Relaxed structures: SbS2

Biaxial strain was applied to SbS2 in the (001) plane. Positive strain is tensile. The atoms and the rest of the lattice relaxed, so that the only stress is the imposed one.

SbS2 (C2/m), relaxed in r2SCAN+D3(BJ) (VASP):
{"group": "C2/m", "cell": {"a": 15.275, "b": 3.902, "c": 11.563, "beta": 124.14}, "sites": [["S", "4i", 0.0314, 0.5, 0.9407], ["S", "4i", 0.081, 0.5, 0.5509], ["S", "4i", 0.1677, 0, 0.8524], ["S", "4i", 0.2124, 0.5, 0.3556], ["Sb", "4i", 0.117, 0, 0.4141], ["Sb", "4i", 0.1871, 0, 0.0788]]}

SbS2 (C2/m), -3% biaxial strain in the (001) plane, relaxed in r2SCAN+D3(BJ) (VASP):
{"group": "C2/m", "cell": {"a": 14.82, "b": 3.785, "c": 11.676, "beta": 121.23}, "sites": [["S", "4i", 0.0285, 0.5, 0.9358], ["S", "4i", 0.0811, 0.5, 0.5588], ["S", "4i", 0.1719, 0, 0.8569], ["S", "4i", 0.2148, 0.5, 0.359], ["Sb", "4i", 0.1178, 0, 0.4216], ["Sb", "4i", 0.1805, 0, 0.0734]]}

SbS2 (C2/m), -3% biaxial strain in the (001) plane, relaxed in rev-vdW-DF2 (VASP):
{"group": "C2/m", "cell": {"a": 15.008, "b": 3.809, "c": 11.56, "beta": 123.32}, "sites": [["S", "4i", 0.0295, 0.5, 0.9363], ["S", "4i", 0.083, 0.5, 0.5552], ["S", "4i", 0.1648, 0, 0.8507], ["S", "4i", 0.2142, 0.5, 0.3541], ["Sb", "4i", 0.1141, 0, 0.411], ["Sb", "4i", 0.1865, 0, 0.0817]]}

SbS2 (C2/m), -1.5% biaxial strain in the (001) plane, relaxed in r2SCAN+D3(BJ) (VASP):
{"group": "C2/m", "cell": {"a": 15.047, "b": 3.844, "c": 11.629, "beta": 122.82}, "sites": [["S", "4i", 0.03, 0.5, 0.9383], ["S", "4i", 0.0814, 0.5, 0.5549], ["S", "4i", 0.1694, 0, 0.8547], ["S", "4i", 0.2134, 0.5, 0.3573], ["Sb", "4i", 0.1173, 0, 0.4179], ["Sb", "4i", 0.184, 0, 0.0762]]}

SbS2 (C2/m), -1.5% biaxial strain in the (001) plane, relaxed in rev-vdW-DF2 (VASP):
{"group": "C2/m", "cell": {"a": 15.24, "b": 3.868, "c": 11.475, "beta": 124.65}, "sites": [["S", "4i", 0.0311, 0.5, 0.9388], ["S", "4i", 0.0824, 0.5, 0.5506], ["S", "4i", 0.163, 0, 0.848], ["S", "4i", 0.2134, 0.5, 0.3525], ["Sb", "4i", 0.1135, 0, 0.4062], ["Sb", "4i", 0.1899, 0, 0.0849]]}

SbS2 (C2/m), +1.5% biaxial strain in the (001) plane, relaxed in r2SCAN+D3(BJ) (VASP):
{"group": "C2/m", "cell": {"a": 15.504, "b": 3.961, "c": 11.499, "beta": 125.3}, "sites": [["S", "4i", 0.0327, 0.5, 0.943], ["S", "4i", 0.0801, 0.5, 0.5468], ["S", "4i", 0.1666, 0, 0.8501], ["S", "4i", 0.2114, 0.5, 0.3542], ["Sb", "4i", 0.1168, 0, 0.4105], ["Sb", "4i", 0.1899, 0, 0.0812]]}

SbS2 (C2/m), +1.5% biaxial strain in the (001) plane, relaxed in rev-vdW-DF2 (VASP):
{"group": "C2/m", "cell": {"a": 15.704, "b": 3.986, "c": 11.359, "beta": 126.69}, "sites": [["S", "4i", 0.0338, 0.5, 0.9435], ["S", "4i", 0.08, 0.5, 0.5428], ["S", "4i", 0.1616, 0, 0.8438], ["S", "4i", 0.2115, 0.5, 0.3501], ["Sb", "4i", 0.1132, 0, 0.3997], ["Sb", "4i", 0.1952, 0, 0.0896]]}

SbS2 (C2/m), +3% biaxial strain in the (001) plane, relaxed in r2SCAN+D3(BJ) (VASP):
{"group": "C2/m", "cell": {"a": 15.733, "b": 4.019, "c": 11.457, "beta": 126.26}, "sites": [["S", "4i", 0.0338, 0.5, 0.9452], ["S", "4i", 0.079, 0.5, 0.5434], ["S", "4i", 0.1661, 0, 0.8484], ["S", "4i", 0.2102, 0.5, 0.3531], ["Sb", "4i", 0.1169, 0, 0.4081], ["Sb", "4i", 0.1922, 0, 0.0829]]}

SbS2 (C2/m), +3% biaxial strain in the (001) plane, relaxed in rev-vdW-DF2 (VASP):
{"group": "C2/m", "cell": {"a": 15.936, "b": 4.045, "c": 11.329, "beta": 127.5}, "sites": [["S", "4i", 0.0346, 0.5, 0.9454], ["S", "4i", 0.0786, 0.5, 0.5395], ["S", "4i", 0.1618, 0, 0.8423], ["S", "4i", 0.2103, 0.5, 0.3494], ["Sb", "4i", 0.1134, 0, 0.3978], ["Sb", "4i", 0.1973, 0, 0.0911]]}

SbS2 (C2/m), +3% biaxial strain in the (001) plane, other dimensions held, relaxed in r2SCAN+D3(BJ) (VASP):
{"group": "C2/m", "cell": {"a": 15.733, "b": 4.019, "c": 11.675, "beta": 124.95}, "sites": [["S", "4i", 0.0333, 0.5, 0.9449], ["S", "4i", 0.0791, 0.5, 0.5469], ["S", "4i", 0.1693, 0, 0.8529], ["S", "4i", 0.2107, 0.5, 0.3558], ["Sb", "4i", 0.1198, 0, 0.4164], ["Sb", "4i", 0.1887, 0, 0.0775]]}

SbS2 (C2/m), +3% biaxial strain in the (001) plane, other dimensions held, relaxed in rev-vdW-DF2 (VASP):
{"group": "C2/m", "cell": {"a": 15.936, "b": 4.045, "c": 11.524, "beta": 126.57}, "sites": [["S", "4i", 0.0341, 0.5, 0.9452], ["S", "4i", 0.0792, 0.5, 0.5432], ["S", "4i", 0.164, 0, 0.8462], ["S", "4i", 0.2101, 0.5, 0.3511], ["Sb", "4i", 0.1162, 0, 0.4058], ["Sb", "4i", 0.1942, 0, 0.0858]]}
